Relaxed structures: BeZn2S2Se

In BeZn2S2Se, every Zn atom was replaced by Mg, Mn or Hg. Each began in the structure of BeZn2S2Se, and the atoms and the lattice relaxed within its symmetry.

BeZn2S2Se (P3m1), relaxed in PBE (VASP):
{"group": "P3m1", "cell": {"a": 3.789, "c": 9.342}, "sites": [["Be", "1a", 0, 0, 0.6634], ["S", "1a", 0, 0, 0.4396], ["S", "1b", "1/3", "2/3", 0.7289], ["Se", "1c", "2/3", "1/3", 0.0878], ["Zn", "1b", "1/3", "2/3", 0.9793], ["Zn", "1c", "2/3", "1/3", 0.3509]]}

BeMn2S2Se (P3m1), spin-polarized, not the ground state, relaxed in r2SCAN (VASP):
{"group": "P3m1", "cell": {"a": 3.823, "c": 9.755}, "sites": [["Be", "1a", 0, 0, 0.6617], ["Mn", "1b", "1/3", "2/3", 0.9715], ["Mn", "1c", "2/3", "1/3", 0.351], ["S", "1a", 0, 0, 0.4485], ["S", "1b", "1/3", "2/3", 0.7254], ["Se", "1c", "2/3", "1/3", 0.092]]}

BeHg2S2Se (P3m1), unstable to distortion according to a learned potential, relaxed in PBEsol (GPAW):
{"group": "P3m1", "cell": {"a": 3.935, "c": 10.066}, "sites": [["Be", "1a", 0, 0, 0.6629], ["Hg", "1b", "1/3", "2/3", 0.9642], ["Hg", "1c", "2/3", "1/3", 0.3505], ["S", "1a", 0, 0, 0.4598], ["S", "1b", "1/3", "2/3", 0.7179], ["Se", "1c", "2/3", "1/3", 0.0946]]}

BeHg2S2Se (P3m1), unstable to distortion according to a learned potential, relaxed in r2SCAN (VASP):
{"group": "P3m1", "cell": {"a": 3.958, "c": 10.15}, "sites": [["Be", "1a", 0, 0, 0.6613], ["Hg", "1b", "1/3", "2/3", 0.9641], ["Hg", "1c", "2/3", "1/3", 0.3496], ["S", "1a", 0, 0, 0.4607], ["S", "1b", "1/3", "2/3", 0.7191], ["Se", "1c", "2/3", "1/3", 0.0952]]}

BeMn2S2Se (P3m1), held on the lattice of BeZn2S2Se, spin-polarized, relaxed in PBE (VASP):
{"group": "P3m1", "cell": {"a": 3.789, "c": 9.341}, "sites": [["Be", "1a", 0, 0, 0.6648], ["Mn", "1b", "1/3", "2/3", 0.9716], ["Mn", "1c", "2/3", "1/3", 0.3548], ["S", "1a", 0, 0, 0.4453], ["S", "1b", "1/3", "2/3", 0.7225], ["Se", "1c", "2/3", "1/3", 0.091]]}

BeMn2S2Se (P3m1), held on the lattice of BeZn2S2Se, spin-polarized, relaxed in r2SCAN (VASP):
{"group": "P3m1", "cell": {"a": 3.759, "c": 9.258}, "sites": [["Be", "1a", 0, 0, 0.6654], ["Mn", "1b", "1/3", "2/3", 0.9714], ["Mn", "1c", "2/3", "1/3", 0.3537], ["S", "1a", 0, 0, 0.4467], ["S", "1b", "1/3", "2/3", 0.7216], ["Se", "1c", "2/3", "1/3", 0.0911]]}
